Computed properties of Cd2Hg3Se2Te3 (Cm)

The starting structure is that of HgTe (F-43m), with 2/5 of the Te replaced by Se and 2/5 of the Hg replaced by Cd in one ordered arrangement.

How was it computed?
Structure relaxed by r2SCAN in our DFT code. Relaxed separately: PBE (our DFT code) and the machine-learned potential MACE-MPA-0.

Computing times, on virtual CPUs of a shared Intel Xeon (Granite Rapids) server
Method | k-points | One run
r2SCAN (our DFT code) | 6×6×6 | 2.6 min on 6 CPUs
r2SCAN (VASP) | 6×6×6 | not given
PBE (our DFT code) | 6×6×6 | 2.6 min on 4 CPUs
r2SCAN+rVV10 (our DFT code) | 6×6×6 | 2.9 min on 2 CPUs
MACE-MPA-0 | n/a | under 1 s on 1 CPU
One run is the wall time to compute the 10-atom cell from scratch, at fixed geometry with those k-points, plus any analysis of its bands, orbitals and charges, which differs between methods.

Where are the atoms?
data_Cd2Hg3Se2Te3
_symmetry_space_group_name_H-M 'Cm'
_symmetry_Int_Tables_number 8
_cell_length_a 15.028
_cell_length_b 4.539
_cell_length_c 11.08
_cell_angle_alpha 90
_cell_angle_beta 119.76
_cell_angle_gamma 90
loop_
_atom_site_label
_atom_site_fract_x
_atom_site_fract_y
_atom_site_fract_z
Se1 0.5968 0 0.6417
Se2 0.0041 0 0.2614
Cd1 0.5936 0 0.3989
Cd2 0.809 0 0.1989
Te1 0.3996 0 0.8549
Te2 0.7982 0 0.447
Te3 0.2005 0 0.0449
Hg1 0.0024 0 0.0171
Hg2 0.19 0 0.7815
Hg3 0.4056 0 0.6039

What is known of its stability?
At 0 K, PBE finds no imaginary vibration at the zone centre.

What does the calculation predict?
Property | Method and value
Formation energy (eV/atom) | r2SCAN gives −0.385, PBE gives −0.318, MACE-MPA-0 gives −0.338
Volume per atom (Å³) | r2SCAN gives 32.81, PBE gives 33.93, MACE-MPA-0 gives 34.31
Bulk modulus (GPa) | PBE gives 37, MACE-MPA-0 gives 36
Shear modulus (GPa) | PBE gives 13, MACE-MPA-0 gives 14
Debye temperature from elasticity (K) | PBE gives 147, MACE-MPA-0 gives 147

It has no band gap in r2SCAN.